Computed properties of TaNb2MoCo8 (P-4m2)

This crystal was modelled from TiNb2MoCo8 (P-4m2; itself made from NbCo2 by substitution) by replacing Ti by Ta.

How was it computed?
Structure relaxed by PBE in the program Quantum ESPRESSO. Also run on that structure: TPSS (VASP). Relaxed separately: the machine-learned potential MACE-MPA-0.

Computing times, on virtual CPUs of a shared server
Method | k-points | One run
PBE (Quantum ESPRESSO) | 6×6×5 | 4.4 min on 16 CPUs
TPSS (VASP) | 6×6×5 | not given
MACE-MPA-0 | n/a | under 1 s on 1 CPU
One run is the wall time to compute the 12-atom cell from scratch, at fixed geometry with those k-points, plus any analysis of its bands, orbitals and charges, which differs between methods.

The spins were started parallel, and another order may lie lower.

Where are the atoms?
The crystal is tetragonal (P-4m2). Its primitive cell in extended XYZ format, in Å:
12
Lattice="0 0 4.7403 -4.7403 0 0 0 -6.6932 0" pbc="T T T"
Ta 0 0 0
Co -1.188 -4.194 0
Co -3.553 -4.194 0
Co 0 -2.499 1.188
Co 0 -2.499 3.553
Co -3.554 -0.833 2.37
Co -1.187 -0.833 2.37
Co -2.37 -5.861 3.554
Co -2.37 -5.861 1.187
Nb -2.37 -1.764 0
Nb 0 -4.929 2.37
Mo -2.37 -3.347 2.37

What is known of its stability?
At 0 K, MACE-MPA-0 finds no imaginary vibration in a supercell of 48 atoms.

What does the calculation predict?
Property | Method and value
Formation energy (eV/atom) | PBE gives −0.104, MACE-MPA-0 gives −0.128
Spin moment per atom (μB) | PBE gives 0.40, TPSS gives 0.33
Volume per atom (Å³) | PBE gives 12.53, MACE-MPA-0 gives 12.60
Bulk modulus (GPa) | MACE-MPA-0 gives 231

It has no band gap in PBE, and the states at the Fermi level are mainly Co d. In VASP, PBE converged to another spin state. Rev-vdW-DF2 in the program VASP disagrees on the spin moment per atom, giving 0.16 μB. Local-orbital PBE in the program CP2K has no result, as it didn't converge within the allowed steps.